Relaxed structures from a DFT study of interstitial W in SiC (F-43m)

They can include metastable forms and reference structures, such as a clean host or a free molecule. Learned potentials proposed many of the starting structures, and made any amorphous part.

A periodic cell (C72Si72W, charge +3, atomic moments summing to 0.8 μB), relaxed in r2SCAN:
145
Lattice="-8.7134 -6.535 6.535 -8.7134 -6.535 -6.535 8.7134 -6.535 6.535" pbc="T T T"
Si -6.559 -6.53 -4.326
C -7.633 -7.632 -3.259
C -5.441 -5.453 -3.264
Si -8.681 -10.874 -2.189
Si -10.854 -8.66 -2.216
Si -6.532 -8.716 -2.178
Si -4.354 -6.542 -2.169
C -9.75 -11.999 -1.059
W -11.982 -11.566 -1.086
C -7.62 -9.804 -1.081
C -3.267 -9.813 -1.087
C -11.981 -9.637 -1.088
C -9.791 -7.623 -1.076
C -5.447 -7.63 -1.091
C -3.266 -5.452 -1.086
Si -0.006 -13.073 0.009
Si -6.525 -10.897 0
Si -2.179 -10.899 -0.001
Si -8.666 -8.681 -0.002
Si -4.361 -8.729 -0.013
Si -0.002 -8.716 0.005
Si -6.537 -6.538 -0.015
Si -2.178 -6.542 -0.005
Si -4.355 -4.358 -0.01
Si -0.002 -4.362 0
Si -2.177 -2.172 -0.004
Si -10.448 -11.038 0.445
C -14.206 -14.21 1.147
C -11.95 -11.997 1.146
C -7.611 -11.983 1.105
C -3.269 -11.982 1.086
C 1.091 -11.987 1.094
C -5.447 -9.809 1.088
C -1.083 -9.817 1.083
C -7.606 -7.611 1.096
C -3.268 -7.64 1.076
C 1.1 -7.632 1.085
C -1.092 -5.454 1.09
C -5.456 -5.445 1.074
C -3.273 -3.265 1.083
C 1.082 -3.282 1.095
C -1.089 -1.095 1.093
C -9.661 -9.704 1.233
Si -2.186 -8.749 2.147
Si -4.389 -6.588 2.128
Si -2.168 -4.338 2.146
Si -10.857 -13.122 2.234
Si -6.522 -13.074 2.189
Si -2.178 -13.065 2.166
Si -13.078 -10.872 2.216
Si -4.36 -10.901 2.174
Si -0.003 -10.899 2.183
Si -10.893 -8.678 2.231
Si -6.529 -8.725 2.173
Si 2.177 -8.716 2.187
Si 0.026 -6.53 2.152
Si 2.183 -4.364 2.179
Si 0.002 -2.181 2.175
Si -8.613 -10.896 2.284
C -1.04 -7.676 3.214
C -3.296 -5.462 3.215
C -11.978 -14.175 3.285
C -3.277 -14.156 3.253
C -7.641 -14.147 3.266
C -9.79 -11.979 3.287
C -5.44 -11.984 3.275
C -1.093 -11.989 3.267
C -11.973 -9.8 3.278
C -7.575 -9.791 3.323
C -3.269 -9.808 3.263
C 1.098 -9.817 3.266
C -9.795 -7.611 3.291
C -5.448 -7.64 3.263
C 3.269 -7.63 3.269
C 1.089 -5.451 3.268
C -1.093 -3.28 3.272
C 3.263 -3.281 3.278
Si -4.797 -4.502 3.918
Si -2.186 -10.903 4.35
Si -4.369 -8.738 4.343
Si -2.092 -6.691 4.271
Si -6.582 -6.589 4.324
Si -10.886 -15.264 4.374
Si -6.581 -15.216 4.363
Si -8.71 -13.073 4.377
Si -4.354 -13.069 4.358
Si 0.002 -13.067 4.357
Si -10.892 -10.892 4.372
Si -6.506 -10.9 4.386
Si 2.182 -10.897 4.361
Si -8.717 -8.716 4.373
Si 0.025 -8.747 4.359
Si 4.356 -8.707 4.366
Si 2.185 -6.538 4.353
Si 4.359 -4.364 4.362
C -7.627 -16.339 5.442
C -5.456 -14.157 5.437
C -3.266 -11.989 5.448
C 1.086 -11.982 5.442
C -1.105 -9.804 5.429
C 3.27 -9.806 5.445
C -3.267 -7.627 5.448
C 1.097 -7.634 5.437
C 5.447 -7.621 5.448
C -5.498 -5.463 5.421
C 3.264 -5.448 5.442
C -9.798 -18.518 5.455
C -9.8 -14.165 5.453
C -7.619 -11.981 5.455
C -9.803 -9.806 5.452
C -5.428 -9.804 5.468
C -7.63 -7.633 5.459
Si -6.536 -13.066 6.54
Si -2.178 -13.069 6.539
Si -4.346 -10.903 6.547
Si -0.027 -10.9 6.51
Si -6.558 -8.747 6.537
Si 2.183 -8.717 6.523
Si 4.356 -6.527 6.526
Si -6.566 -17.408 6.552
Si -4.393 -15.195 6.577
Si -2.165 -8.738 6.553
Si -4.441 -6.689 6.625
Si 0.049 -6.589 6.572
C -5.44 -16.349 7.625
C -3.257 -14.156 7.643
C -5.441 -11.988 7.629
C -1.093 -11.984 7.621
C -3.264 -9.807 7.634
C 1.041 -9.792 7.574
C -1.086 -7.639 7.634
C 3.261 -7.611 7.605
Si 2.08 -10.896 8.612
Si -4.355 -13.065 8.73
Si -0.011 -13.074 8.708
Si -2.173 -10.901 8.722
Si -4.347 -8.749 8.75
Si -0.004 -8.725 8.723
Si 4.36 -8.678 8.665
C 3.128 -9.705 9.664
C -3.264 -11.981 9.81
C 1.078 -11.982 9.792
C -1.087 -9.809 9.809
Si -2.176 -13.062 10.905
Si -0.009 -10.897 10.897

A periodic cell (C36Si36W, charge +4), relaxed in r2SCAN:
73
Lattice="0 -4.3567 8.7134 8.7134 0 4.3567 -4.3567 8.7134 0" pbc="T T T"
C 1.073 1.072 1.107
C -1.145 3.265 1.07
Si -0.102 2.12 2.109
Si 2.15 -0.012 2.199
Si -2.211 4.338 2.188
Si -0.039 6.547 2.171
C 0.844 3.417 3.054
C -1.2 5.519 3.248
C 1.053 -1.072 3.286
C 3.299 1.027 3.276
C -1.101 1.079 3.295
C 3.296 5.395 3.258
C 1.075 7.606 3.259
W 2.074 4.138 4.286
Si -0.022 -0.011 4.378
Si 4.373 -0.04 4.391
Si 6.533 2.134 4.356
Si 4.586 4.337 4.38
Si -0.35 4.407 4.356
Si -2.25 6.574 4.385
Si 2.187 6.692 4.354
Si 4.35 8.71 4.358
Si 2.384 1.854 4.612
C 3.258 -1.111 5.47
C 1.06 1.025 5.528
C 5.458 1.058 5.465
C -1.138 3.236 5.486
C -3.277 5.442 5.477
C 1.057 5.395 5.488
C 5.454 5.472 5.477
C 3.271 7.629 5.473
C 3.399 3.206 5.578
Si -0.018 -2.191 6.556
Si 4.296 -2.167 6.606
Si 2.163 -0.05 6.607
Si 6.531 -0.015 6.565
Si 4.436 2.107 6.631
Si -0.012 2.169 6.563
Si -2.219 4.35 6.571
Si 4.353 6.54 6.565
Si 2.189 4.358 6.794
C 5.453 -1.123 7.631
C -1.119 1.093 7.625
C -1.105 5.417 7.644
C 1.065 -1.121 7.661
C 3.263 1.064 7.661
C -3.293 3.241 7.65
C 1.062 3.256 7.666
C 5.464 3.254 7.678
C 3.293 5.463 7.687
Si 2.144 -2.219 8.717
Si -0.056 -0.013 8.686
Si 4.364 -0.027 8.716
Si 6.52 2.143 8.738
Si -2.169 2.191 8.726
Si 2.181 2.186 8.711
Si 6.528 -2.174 8.765
Si 4.379 4.342 8.761
Si -0.023 4.358 8.758
C 1.02 1.143 9.725
C 5.434 -3.275 9.823
C 3.265 -1.135 9.778
C 7.618 -1.095 9.824
C 5.436 1.053 9.816
C 3.259 3.245 9.822
C -1.113 3.277 9.819
Si 2.131 0.032 10.572
Si 4.347 -2.2 10.909
Si 6.545 -0.011 10.892
Si 4.398 2.185 10.86
Si 2.177 4.357 10.894
C 7.615 -3.292 11.99
C 5.468 -1.131 11.972

A periodic cell (C36Si36W, charge +2, atomic moments summing to 1.2 μB), relaxed in r2SCAN:
73
Lattice="0 -4.3567 8.7134 8.7134 0 4.3567 -4.3567 8.7134 0" pbc="T T T"
Si -0.048 0.107 0.102
C 1.103 1.134 1.131
C -1.09 3.254 1.099
Si 2.186 0.037 2.207
Si 0.01 2.189 2.193
Si -2.17 4.333 2.197
Si 2.147 4.311 2.174
Si 0.055 6.537 2.219
C -1.068 1.064 3.238
C 1.095 -1.071 3.253
C 3.276 1.094 3.282
C 1.081 3.251 3.276
C -1.082 5.447 3.26
C 3.206 5.383 3.278
C 1.123 7.628 3.289
Si 0.005 -0.004 4.35
Si 0.035 4.378 4.321
Si -2.166 6.568 4.319
Si 4.368 0.004 4.357
Si 2.193 2.184 4.351
Si 6.527 2.169 4.37
Si 4.363 4.359 4.352
Si 2.193 6.537 4.36
C 3.28 -1.094 5.429
C 1.104 1.071 5.422
C -1.057 3.284 5.395
C 3.269 3.273 5.438
C 1.095 5.44 5.434
C -3.277 5.501 5.404
C 3.286 7.616 5.45
C 5.452 1.08 5.45
C 5.438 5.421 5.497
Si 0.001 -2.171 6.535
Si 4.401 -2.151 6.507
Si 2.183 -0.021 6.514
Si 6.533 -0.016 6.525
Si 0.129 2.172 6.525
Si 4.336 2.163 6.51
Si 2.193 4.367 6.524
Si -2.076 4.665 6.479
Si 4.357 6.542 6.558
W -2.427 2.317 6.686
C 1.103 -1.106 7.618
C 5.464 -1.105 7.595
C -1.029 1.027 7.647
C 3.244 1.074 7.592
C 1.085 3.286 7.613
C 5.418 3.262 7.598
C 3.275 5.441 7.623
C -1.016 5.534 7.65
C -3.168 3.559 7.836
Si 6.506 2.141 8.541
Si 4.314 -0.069 8.639
Si 2.186 -2.163 8.735
Si 6.533 -2.193 8.696
Si 0.027 -0.052 8.733
Si 2.144 2.162 8.671
Si 0.022 4.374 8.722
Si 4.358 4.35 8.709
Si -2.04 2.105 9.017
C 5.418 0.935 9.657
C 3.199 3.278 9.739
C 5.459 -3.263 9.808
C 3.26 -1.102 9.806
C 7.641 -1.113 9.78
C 1.086 1.076 9.798
C -1.017 3.308 9.889
Si 4.047 1.946 10.654
Si 4.343 -2.197 10.887
Si 6.513 -0.173 10.871
Si 2.178 4.36 10.898
C 7.626 -3.256 11.979
C 5.426 -1.122 11.995

A periodic cell (C36Si36W, charge +4), relaxed in HSE06:
73
Lattice="0 -4.3567 8.7134 8.7134 0 4.3567 -4.3567 8.7134 0" pbc="T T T"
C 1.108 1.055 1.079
C -1.103 3.259 1.073
Si 2.219 -0.023 2.149
Si 0.061 2.213 2.085
Si -2.177 4.371 2.136
Si 0.019 6.516 2.172
C -1.089 1.063 3.024
C 1.232 -1.256 3.178
C -1.041 5.364 3.247
C 3.253 1.058 3.269
C 1.097 3.229 3.256
C 3.259 5.423 3.261
C 1.083 7.608 3.27
Si 4.344 -0.024 4.345
Si 2.191 2.167 4.326
Si 0.045 4.327 4.33
Si -2.066 6.41 4.344
Si 2.165 6.51 4.341
Si 6.529 2.14 4.377
Si 4.324 4.344 4.367
Si 4.349 8.702 4.366
Si 0.478 -0.493 4.549
W -1.09 1.079 4.84
C 3.258 -1.115 5.445
C 5.414 1.079 5.442
C 3.229 3.253 5.437
C -3.271 5.434 5.443
C 1.079 5.426 5.437
C 5.438 5.43 5.412
C 3.264 7.596 5.429
C 1.071 1.06 5.462
C -1.094 3.226 5.46
Si 6.464 -0.078 6.444
Si 4.308 2.168 6.505
Si 2.176 4.371 6.52
Si -0.007 6.509 6.531
Si 4.346 6.499 6.494
Si 0.018 -2.216 6.602
Si 2.212 -0.047 6.594
Si -2.2 4.369 6.595
Si 0.07 2.229 6.716
C 5.291 3.407 7.532
C 1.093 -1.109 7.648
C 5.423 -1.087 7.621
C -1.089 1.082 7.64
C 3.269 1.091 7.637
C -3.272 3.261 7.639
C -1.079 5.43 7.628
C 3.214 5.507 7.61
C 1.141 3.303 7.671
Si 2.199 -2.2 8.722
Si 6.481 -2.173 8.7
Si 0.017 -0.013 8.734
Si 4.335 -0.022 8.702
Si -2.19 2.188 8.731
Si 2.197 2.168 8.746
Si 0.006 4.365 8.739
Si 4.239 4.458 8.705
Si 6.05 2.649 8.904
C 5.447 -3.264 9.816
C 3.277 -1.101 9.805
C 7.626 -1.075 9.82
C 1.099 1.075 9.801
C 5.465 1.094 9.814
C -1.066 3.244 9.79
C 3.274 3.275 9.813
Si 4.334 -2.209 10.892
Si 2.187 -0.013 10.882
Si 2.163 4.349 10.906
Si 4.319 2.2 10.951
Si 6.467 -0.07 11.074
C 7.615 -3.283 11.99
C 5.395 -1.149 12.024

A periodic cell (C36Si36W, charge +3, net moment 1 μB), relaxed in HSE06:
73
Lattice="0 -4.3567 8.7134 8.7134 0 4.3567 -4.3567 8.7134 0" pbc="T T T"
Si -0.025 0.071 0.039
C 1.108 1.107 1.107
C -1.074 3.262 1.103
Si 2.194 0.057 2.225
Si 0.009 2.179 2.197
Si -2.137 4.325 2.22
Si 2.152 4.32 2.166
Si 0.104 6.558 2.285
C 1.118 -1.065 3.264
C -1.087 1.096 3.273
C 3.281 1.128 3.299
C 1.087 3.273 3.28
C 3.239 5.447 3.254
C -1.068 5.46 3.277
C 1.145 7.668 3.316
Si 0.027 0.024 4.336
Si -2.171 2.2 4.338
Si 4.364 0.029 4.38
Si 2.157 2.176 4.368
Si 6.545 2.188 4.379
Si 0.012 4.368 4.364
Si -2.162 6.559 4.354
Si 2.189 6.574 4.394
Si 4.278 4.221 4.457
C 3.274 -1.073 5.445
C -1.1 3.273 5.436
C -3.262 5.461 5.424
C 1.094 5.464 5.442
C 1.079 1.095 5.454
C 5.451 1.112 5.459
C 3.217 3.239 5.51
C 5.486 5.449 5.487
C 3.292 7.644 5.455
Si 0.034 -2.185 6.537
Si 4.363 -2.157 6.527
Si 2.176 0.002 6.527
Si 6.54 0.019 6.54
Si -0.004 2.207 6.503
Si -2.137 4.419 6.494
Si 2.156 4.395 6.545
Si 4.362 2.166 6.563
Si 4.369 6.585 6.555
C 1.101 -1.09 7.623
C 5.451 -1.074 7.612
C -1.05 1.085 7.648
C 3.249 1.094 7.629
C 1.033 3.306 7.589
C 5.44 3.276 7.632
C -3.267 3.439 7.618
C -1.077 5.47 7.625
C 3.275 5.478 7.593
Si 2.082 2.199 8.617
Si 2.183 -2.177 8.713
Si 6.539 -2.167 8.682
Si 0.035 -0.043 8.737
Si 4.327 -0.037 8.679
Si 0.03 4.424 8.712
Si 4.363 4.41 8.67
Si -1.729 2.053 9.152
C 7.684 -1.119 9.749
C 3.129 3.387 9.664
C 5.454 -3.208 9.803
C 3.26 -1.086 9.802
C 1.092 1.105 9.807
C 5.418 1.084 9.772
C -0.939 3.386 9.945
Si 3.919 2.053 10.458
Si 6.624 -0.142 10.805
Si 4.342 -2.159 10.889
Si 2.153 4.423 10.9
C 7.623 -3.234 11.975
C 5.449 -1.059 11.992
W 5.454 1.526 11.986

A periodic cell (C36Si36W, charge +2, net moment 2 μB), relaxed in HSE06:
73
Lattice="0 -4.3567 8.7134 8.7134 0 4.3567 -4.3567 8.7134 0" pbc="T T T"
C 1.107 1.096 1.084
C -1.082 3.24 1.109
Si 2.188 0.007 2.171
Si 0.015 2.168 2.182
Si -2.161 4.316 2.218
Si 2.164 4.32 2.182
Si 0.059 6.529 2.219
C 1.095 -1.069 3.234
C -1.072 1.067 3.248
C 3.274 1.081 3.258
C 1.092 3.243 3.27
C -1.075 5.44 3.272
C 3.216 5.416 3.29
C 1.115 7.634 3.288
Si 0.009 -0.007 4.34
Si 2.204 2.171 4.34
Si 0.046 4.369 4.334
Si -2.165 6.584 4.304
Si 4.364 0.005 4.355
Si 8.612 0.119 4.407
Si 6.512 2.187 4.378
Si 4.364 4.361 4.357
Si 2.176 6.547 4.373
C 3.281 -1.092 5.432
C 1.123 1.058 5.416
C -1.05 3.282 5.411
C 3.271 3.265 5.434
C 1.098 5.445 5.447
C -3.3 5.539 5.365
C 3.278 7.625 5.443
C 5.442 1.086 5.454
C 5.443 5.381 5.514
Si -2.118 4.673 6.42
Si -0.01 -2.154 6.533
Si 4.391 -2.153 6.517
Si 2.196 -0.028 6.53
Si 6.531 -0.006 6.527
Si 0.165 2.147 6.531
Si 4.342 2.169 6.524
Si 2.199 4.362 6.518
Si 4.367 6.543 6.536
W -2.341 2.324 6.774
C -3.469 3.55 7.537
C 1.119 -1.124 7.621
C 5.46 -1.089 7.612
C -0.954 0.948 7.644
C 3.261 1.08 7.618
C 1.104 3.278 7.61
C 5.423 3.255 7.631
C 3.271 5.449 7.604
C -1.044 5.499 7.631
Si 6.525 2.153 8.584
Si 2.195 -2.176 8.722
Si 6.532 -2.194 8.689
Si 4.333 -0.045 8.679
Si 2.148 2.163 8.682
Si 0.005 4.349 8.7
Si 4.345 4.368 8.698
Si 0.062 -0.073 8.752
Si -1.938 1.946 9.022
C 3.179 3.306 9.742
C 5.433 -3.259 9.782
C 3.264 -1.095 9.808
C 7.631 -1.105 9.766
C 5.419 1.019 9.759
C 1.112 1.073 9.813
C -1.014 3.275 9.865
Si 4.047 2.091 10.756
Si 4.343 -2.194 10.882
Si 6.538 -0.173 10.898
Si 2.142 4.39 10.889
C 7.575 -3.213 11.966
C 5.417 -1.114 11.996

A periodic cell (C36Si36W, charge +1, net moment 1 μB), relaxed in HSE06:
73
Lattice="0 -4.3567 8.7134 8.7134 0 4.3567 -4.3567 8.7134 0" pbc="T T T"
Si -0.071 0.149 0.091
C 1.107 1.137 1.13
C -1.084 3.246 1.105
Si 2.187 0.02 2.185
Si 0.009 2.186 2.201
Si -2.164 4.319 2.213
Si 2.15 4.307 2.179
Si 0.055 6.529 2.216
C 1.094 -1.07 3.237
C -1.074 1.069 3.248
C 3.277 1.087 3.268
C 1.082 3.247 3.281
C -1.075 5.442 3.267
C 3.201 5.386 3.28
C 1.118 7.63 3.285
Si 0.005 -0.005 4.342
Si 2.195 2.174 4.349
Si 0.03 4.361 4.344
Si 4.365 4.36 4.349
Si -2.166 6.579 4.306
Si 4.368 0.005 4.354
Si 6.518 2.182 4.373
Si 2.189 6.541 4.359
C 3.282 -1.091 5.425
C 1.107 1.064 5.418
C -1.053 3.265 5.41
C 3.272 3.265 5.436
C 1.099 5.443 5.436
C -3.279 5.526 5.375
C 3.288 7.627 5.438
C 5.447 1.083 5.453
C 5.443 5.388 5.511
Si -2.092 4.655 6.449
Si -0.001 -2.166 6.528
Si 4.401 -2.148 6.506
Si 2.183 -0.025 6.517
Si 6.537 -0.007 6.529
Si 0.103 2.161 6.519
Si 4.34 2.166 6.522
Si 2.192 4.359 6.519
Si 4.364 6.539 6.54
W -2.468 2.346 6.785
C 1.111 -1.122 7.618
C 5.466 -1.098 7.598
C -0.977 0.98 7.63
C 3.25 1.072 7.598
C 1.081 3.276 7.601
C 5.424 3.25 7.625
C 3.274 5.44 7.612
C -1.017 5.53 7.63
C -3.261 3.687 7.713
Si 6.521 2.151 8.602
Si 2.194 -2.171 8.724
Si 6.534 -2.194 8.691
Si 0.041 -0.058 8.73
Si 4.331 -0.056 8.658
Si 2.137 2.16 8.666
Si 0.005 4.358 8.701
Si 4.357 4.352 8.71
Si -1.972 1.994 9.002
C 5.428 0.952 9.693
C 3.181 3.282 9.732
C 5.445 -3.265 9.79
C 3.262 -1.102 9.804
C 7.638 -1.111 9.771
C 1.1 1.07 9.804
C -1.021 3.285 9.873
Si 4.046 1.972 10.666
Si 4.347 -2.195 10.881
Si 6.527 -0.157 10.883
Si 2.164 4.369 10.889
C 7.593 -3.229 11.971
C 5.423 -1.12 11.994

A periodic cell (C36Si36W), relaxed in HSE06:
73
Lattice="0 -4.3567 8.7134 8.7134 0 4.3567 -4.3567 8.7134 0" pbc="T T T"
Si -0.077 0.137 0.089
C 1.103 1.129 1.121
C -1.084 3.244 1.11
Si 2.185 0.016 2.182
Si 0.009 2.18 2.201
Si -2.164 4.322 2.217
Si 2.153 4.308 2.174
Si 0.05 6.529 2.208
C 1.091 -1.069 3.242
C -1.073 1.068 3.249
C 3.274 1.086 3.267
C 1.093 3.244 3.264
C -1.071 5.447 3.264
C 3.191 5.386 3.277
C 1.114 7.631 3.283
Si 2.192 2.177 4.348
Si 0.039 4.357 4.332
Si 4.369 4.375 4.344
Si -2.166 6.575 4.308
Si -0.003 -0.003 4.351
Si 4.366 0.006 4.354
Si 6.516 2.188 4.372
Si 2.187 6.539 4.356
C 3.28 -1.09 5.426
C 1.105 1.067 5.419
C -1.017 3.285 5.376
C 3.271 3.269 5.435
C 1.103 5.444 5.431
C -3.28 5.528 5.382
C 3.28 7.624 5.445
C 5.445 1.085 5.454
C 5.443 5.39 5.521
Si -2.068 4.639 6.422
Si -0.006 -2.16 6.53
Si 2.177 -0.022 6.52
Si 6.533 -0.006 6.537
Si 0.106 2.167 6.533
Si 4.338 2.169 6.526
Si 2.192 4.363 6.523
Si 4.362 6.536 6.547
Si 0.042 6.558 6.504
W -2.42 2.366 6.76
C 1.112 -1.125 7.62
C 5.462 -1.105 7.595
C -0.957 0.975 7.637
C 3.244 1.071 7.598
C 1.092 3.282 7.611
C 5.421 3.256 7.622
C 3.273 5.44 7.622
C -1.023 5.525 7.627
C -3.298 3.624 7.722
Si 6.505 2.147 8.604
Si 2.193 -2.177 8.72
Si 6.532 -2.188 8.699
Si 0.038 -0.056 8.727
Si 4.338 -0.051 8.657
Si 2.143 2.158 8.677
Si 4.36 4.347 8.721
Si 0 4.356 8.699
Si -1.996 1.996 8.975
C 5.428 0.951 9.663
C 5.443 -3.267 9.793
C 3.261 -1.105 9.798
C 7.625 -1.101 9.785
C 1.1 1.068 9.807
C 3.195 3.269 9.752
C -1.03 3.279 9.866
Si 4.094 1.971 10.701
Si 4.347 -2.19 10.881
Si 6.504 -0.111 10.897
Si 2.167 4.366 10.889
C 7.592 -3.229 11.974
C 5.417 -1.117 11.997

A periodic cell (C36Si36W, charge -1, net moment 1 μB), relaxed in HSE06:
73
Lattice="0 -4.3567 8.7134 8.7134 0 4.3567 -4.3567 8.7134 0" pbc="T T T"
C 1.077 1.086 1.098
C -1.086 3.247 1.094
Si 2.178 0.003 2.169
Si -0.001 2.169 2.174
Si -2.17 4.344 2.161
Si 0.025 6.529 2.17
C 1.092 -1.089 3.246
C -1.096 1.037 3.201
C 3.282 1.073 3.247
C 1.127 3.246 3.215
C -1.077 5.436 3.251
C 3.259 5.432 3.275
C 1.105 7.618 3.258
Si -0.009 0 4.348
Si 4.362 -0.018 4.338
Si 2.192 2.161 4.322
Si 0.124 4.4 4.279
Si 4.36 4.356 4.347
Si -2.172 6.542 4.333
Si 8.67 0.018 4.396
Si 6.525 2.175 4.365
Si 2.197 6.545 4.355
C 3.299 -1.13 5.425
C 1.186 0.995 5.408
C 5.433 1.067 5.433
C -0.635 3.245 5.401
C 3.247 3.257 5.409
C -3.32 5.532 5.414
C 1.131 5.462 5.437
C 5.443 5.427 5.452
C 3.25 7.609 5.453
W -2.007 2.371 6.325
Si -0.031 -2.145 6.538
Si 2.215 -0.069 6.521
Si 6.513 -0.045 6.508
Si 4.313 2.157 6.481
Si 2.208 4.357 6.525
Si 0.017 6.512 6.516
Si 4.356 6.534 6.532
Si 0.308 2.099 6.58
Si -2.375 4.596 6.673
C 5.383 3.271 7.526
C 1.1 -1.114 7.626
C 5.438 -1.12 7.603
C 3.258 1.059 7.601
C 3.287 5.436 7.619
C -1.018 1.01 7.69
C 1.192 3.272 7.674
C -1.079 5.484 7.65
C -3.367 3.291 7.769
Si 6.337 2.023 8.463
Si 2.169 -2.185 8.735
Si 6.533 -2.195 8.688
Si 4.323 -0.057 8.689
Si 0.024 -0.028 8.731
Si 2.221 2.158 8.736
Si 0.008 4.341 8.689
Si 4.383 4.34 8.721
Si -2.167 2.189 8.818
C 5.445 -3.27 9.786
C 3.258 -1.117 9.793
C 7.613 -1.098 9.77
C 5.312 0.952 9.783
C 1.116 1.075 9.811
C -1.057 3.28 9.815
C 3.26 3.288 9.802
Si 4.356 -2.191 10.871
Si 6.521 -0.108 10.874
Si 2.208 -0.018 10.872
Si 4.262 2.197 10.885
Si 2.172 4.37 10.886
C 7.603 -3.25 11.982
C 5.428 -1.112 11.992

A periodic cell (C36Si36W, charge -2), relaxed in HSE06:
73
Lattice="0 -4.3567 8.7134 8.7134 0 4.3567 -4.3567 8.7134 0" pbc="T T T"
C 1.075 1.085 1.096
C -1.079 3.245 1.094
Si 2.177 0.005 2.166
Si -0.008 2.166 2.18
Si -2.164 4.347 2.156
Si 0.029 6.53 2.166
C 1.086 -1.081 3.244
C -1.103 1.038 3.207
C 3.274 1.08 3.249
C 1.102 3.248 3.236
C -1.075 5.448 3.24
C 3.259 5.433 3.274
C 1.105 7.624 3.256
Si 4.36 -0.012 4.335
Si 2.176 2.164 4.331
Si 0.091 4.404 4.309
Si 4.365 4.362 4.345
Si -2.171 6.549 4.321
Si -0.02 0.006 4.356
Si 8.685 0.011 4.385
Si 6.532 2.176 4.363
Si 2.198 6.549 4.352
C 3.293 -1.122 5.421
C 1.165 1.007 5.412
C 5.434 1.069 5.43
C 3.243 3.26 5.407
C -3.298 5.522 5.401
C 1.135 5.475 5.43
C 3.255 7.612 5.448
C -0.652 3.324 5.504
C 5.443 5.428 5.454
W -2.063 2.3 6.347
Si -0.016 -2.16 6.536
Si 2.199 -0.061 6.518
Si 6.513 -0.041 6.508
Si 4.311 2.158 6.478
Si 2.197 4.359 6.524
Si 0.02 6.515 6.508
Si 4.356 6.534 6.531
Si 0.282 2.139 6.568
Si -2.298 4.558 6.595
C 5.383 3.277 7.514
C 1.107 -1.127 7.625
C 5.437 -1.124 7.596
C 3.248 1.058 7.593
C 3.285 5.435 7.617
C -1.068 5.477 7.635
C -0.975 1.022 7.721
C 1.192 3.276 7.688
C -3.315 3.304 7.778
Si 6.309 2.017 8.468
Si 2.17 -2.203 8.725
Si 6.533 -2.196 8.688
Si 4.311 -0.068 8.677
Si 0.041 -0.026 8.729
Si 2.218 2.154 8.739
Si 0.014 4.345 8.693
Si 4.388 4.337 8.717
Si -2.15 2.173 8.823
C 5.444 -3.264 9.79
C 3.244 -1.128 9.793
C 7.619 -1.114 9.773
C 5.284 0.927 9.761
C 1.126 1.071 9.823
C -1.052 3.286 9.818
C 3.259 3.29 9.803
Si 4.354 -2.186 10.875
Si 6.534 -0.107 10.879
Si 2.2 -0.022 10.885
Si 4.266 2.176 10.861
Si 2.174 4.374 10.884
C 7.61 -3.255 11.981
C 5.43 -1.112 11.994

A periodic cell (C36Si36W, charge +2), relaxed in HSE06:
73
Lattice="0 -4.3567 8.7134 8.7134 0 4.3567 -4.3567 8.7134 0" pbc="T T T"
C 1.088 1.098 1.108
C -1.105 3.268 1.103
Si 2.167 0.015 2.201
Si 0.007 2.185 2.17
Si -2.183 4.355 2.188
Si 0.013 6.541 2.201
C -1.075 1.043 3.194
C 1.134 3.258 3.217
C 1.083 -1.085 3.268
C 3.272 1.081 3.265
C -1.098 5.441 3.272
C 3.232 5.441 3.304
C 1.089 7.625 3.282
Si 2.201 2.176 4.328
Si 0.112 4.404 4.255
Si -0.007 0.002 4.354
Si 4.35 -0.005 4.36
Si 8.636 0.06 4.427
Si 6.504 2.18 4.383
Si 4.341 4.356 4.368
Si -2.182 6.55 4.353
Si 2.164 6.549 4.381
C -0.812 3.164 5.217
C 3.28 -1.115 5.446
C 1.168 1.032 5.417
C 3.243 3.271 5.436
C -3.351 5.536 5.426
C 5.422 1.082 5.456
C 1.086 5.441 5.463
C 5.418 5.439 5.475
C 3.238 7.614 5.465
W -2.043 2.518 6.393
Si 4.365 -2.172 6.539
Si -0.061 -2.127 6.55
Si 2.215 -0.042 6.538
Si 6.51 -0.032 6.513
Si 4.309 2.171 6.507
Si 2.191 4.367 6.539
Si 0.279 2.067 6.616
Si 4.334 6.546 6.56
Si -2.424 4.767 6.791
C 1.08 -1.083 7.632
C 5.443 -1.087 7.625
C -1.101 1.024 7.642
C 3.259 1.083 7.631
C 5.385 3.278 7.58
C 3.259 5.447 7.634
C 1.134 3.284 7.666
C -3.38 3.355 7.721
C -1.066 5.543 7.713
Si 6.419 2.052 8.445
Si 6.518 -2.182 8.71
Si 0.005 -0.022 8.744
Si 4.333 -0.027 8.702
Si 2.187 2.172 8.736
Si -0.003 4.364 8.725
Si 4.341 4.365 8.723
Si 2.169 -2.128 8.773
Si -2.158 2.159 8.886
C 5.437 -3.26 9.809
C 3.273 -1.063 9.825
C 7.594 -1.066 9.789
C 5.398 1.026 9.819
C 1.084 1.093 9.811
C -1.075 3.283 9.84
C 3.236 3.291 9.81
Si 4.342 -2.185 10.895
Si 6.496 -0.112 10.907
Si 2.188 0.004 10.881
Si 4.18 2.168 10.896
Si 2.149 4.379 10.909
C 7.586 -3.243 11.994
C 5.409 -1.104 12.009
